Relaxed structures: Fe4OF7

In Fe4OF7, one Fe atom in 12 (site 1 of 3) was replaced by Ru or Os. All runs used one cell of 36 atoms, in which the atoms and the lattice relaxed.

Fe4OF7 (Imm2), spin-polarized, relaxed in PBEsol:
{"group": "Imm2", "cell": {"a": 5.76, "b": 6.998, "c": 6.799}, "sites": [["F", "2a", 0, 0, 0.2858], ["F", "2b", 0, 0.5, 0.2301], ["F", "2b", 0, 0.5, 0.8264], ["F", "8e", 0.2438, 0.2887, 0.5226], ["Fe", "2a", 0, 0, 0.9943], ["Fe", "2b", 0, 0.5, 0.5261], ["Fe", "4c", 0.2168, 0, 0.528], ["O", "2a", 0, 0, 0.7337]]}

Ru substituting for Fe (site 1 of 3) in Fe4OF7 (Imm2), 1 in 12, spin-polarized, relaxed in PBEsol:
{"group": "Imm2", "cell": {"a": 7.038, "b": 17.197, "c": 6.827}, "sites": [["F", "2a", 0, 0, 0.311], ["F", "2b", 0, 0.5, 0.3234], ["F", "2b", 0, 0.5, 0.7332], ["F", "4d", 0, 0.1682, 0.7314], ["F", "4d", 0, 0.1689, 0.3256], ["F", "4d", 0, 0.3344, 0.2806], ["F", "8e", 0.2075, 0.0841, 0.014], ["F", "8e", 0.2123, 0.4177, 0.0219], ["F", "8e", 0.2146, 0.2474, 0.0225], ["Fe", "2b", 0, 0.5, 0.0257], ["Fe", "4d", 0, 0.0773, 0.5366], ["Fe", "4d", 0, 0.1694, 0.0274], ["Fe", "4d", 0, 0.2653, 0.5254], ["Fe", "4d", 0, 0.331, 0.9932], ["Fe", "4d", 0, 0.4061, 0.5262], ["O", "2a", 0, 0, 0.7326], ["O", "4d", 0, 0.3353, 0.7344], ["Ru", "2a", 0, 0, 0.0072]]}

Os substituting for Fe (site 1 of 3) in Fe4OF7 (Imm2), 1 in 12, spin-polarized, relaxed in PBEsol:
{"group": "Imm2", "cell": {"a": 7.106, "b": 16.994, "c": 6.863}, "sites": [["F", "2a", 0, 0, 0.6922], ["F", "2b", 0, 0.5, 0.2668], ["F", "2b", 0, 0.5, 0.677], ["F", "4d", 0, 0.1676, 0.2679], ["F", "4d", 0, 0.168, 0.6731], ["F", "4d", 0, 0.3346, 0.7203], ["F", "8e", 0.2119, 0.0811, 0.9868], ["F", "8e", 0.2128, 0.2462, 0.9777], ["F", "8e", 0.2137, 0.4184, 0.9773], ["Fe", "2b", 0, 0.5, 0.9748], ["Fe", "4d", 0, 0.0772, 0.4638], ["Fe", "4d", 0, 0.1668, 0.9722], ["Fe", "4d", 0, 0.2652, 0.4743], ["Fe", "4d", 0, 0.332, 0.0072], ["Fe", "4d", 0, 0.4061, 0.4739], ["O", "2a", 0, 0, 0.2661], ["O", "4d", 0, 0.3356, 0.2652], ["Os", "2a", 0, 0, 0.9924]]}
